Relaxed structures: TiC

Films of TiC with (110) faces were cut to different thicknesses. Each has the bulk's composition, and bare surfaces. The in-plane lattice was held at the bulk's, and all atoms relaxed.

The (110) surface of TiC (F-43m), 6.7 Å film, relaxed in PBE (GPAW):
8
Lattice="4.7293 0 0 0 3.3441 0 0 0 18.0164" pbc="T T F"
Ti 3.502 0 6.578
C 2.437 1.672 6.596
C 4.704 0 8.144
Ti 1.179 1.672 8.145
Ti 3.544 0 9.871
C 2.34 1.672 9.872
C 0.073 0 11.421
Ti 1.138 1.672 11.438

The (110) surface of TiC (F-43m), 8.4 Å film, relaxed in PBE (GPAW):
10
Lattice="4.7293 0 0 0 3.3441 0 0 0 19.6886" pbc="T T F"
Ti 3.514 0 6.567
C 2.454 1.672 6.598
Ti 1.178 1.672 8.149
C 4.697 0 8.154
Ti 3.523 0 9.844
C 2.348 1.672 9.844
C 4.697 0 11.534
Ti 1.178 1.672 11.54
Ti 3.514 0 13.121
C 2.454 1.672 13.091

The (110) surface of TiC (F-43m), 10.0 Å film, relaxed in PBE (GPAW):
12
Lattice="4.7293 0 0 0 3.3441 0 0 0 21.3607" pbc="T T F"
Ti 3.524 0 6.571
C 2.46 1.672 6.598
Ti 1.186 1.672 8.146
C 4.708 0 8.153
Ti 3.518 0 9.847
C 2.338 1.672 9.857
C 4.703 0 11.503
Ti 1.154 1.672 11.514
Ti 3.551 0 13.215
C 2.343 1.672 13.208
C 0.096 0 14.763
Ti 1.159 1.672 14.79

The (110) surface of TiC (F-43m), 11.7 Å film, relaxed in PBE (GPAW):
14
Lattice="4.7293 0 0 0 3.3441 0 0 0 23.0329" pbc="T T F"
Ti 3.53 0 6.565
C 2.467 1.672 6.596
Ti 1.191 1.672 8.144
C 4.712 0 8.15
Ti 3.524 0 9.842
C 2.346 1.672 9.854
C 4.691 0 11.516
Ti 1.148 1.672 11.516
Ti 3.524 0 13.191
C 2.346 1.672 13.179
C 4.712 0 14.883
Ti 1.191 1.672 14.888
C 2.467 1.672 16.437
Ti 3.53 0 16.468
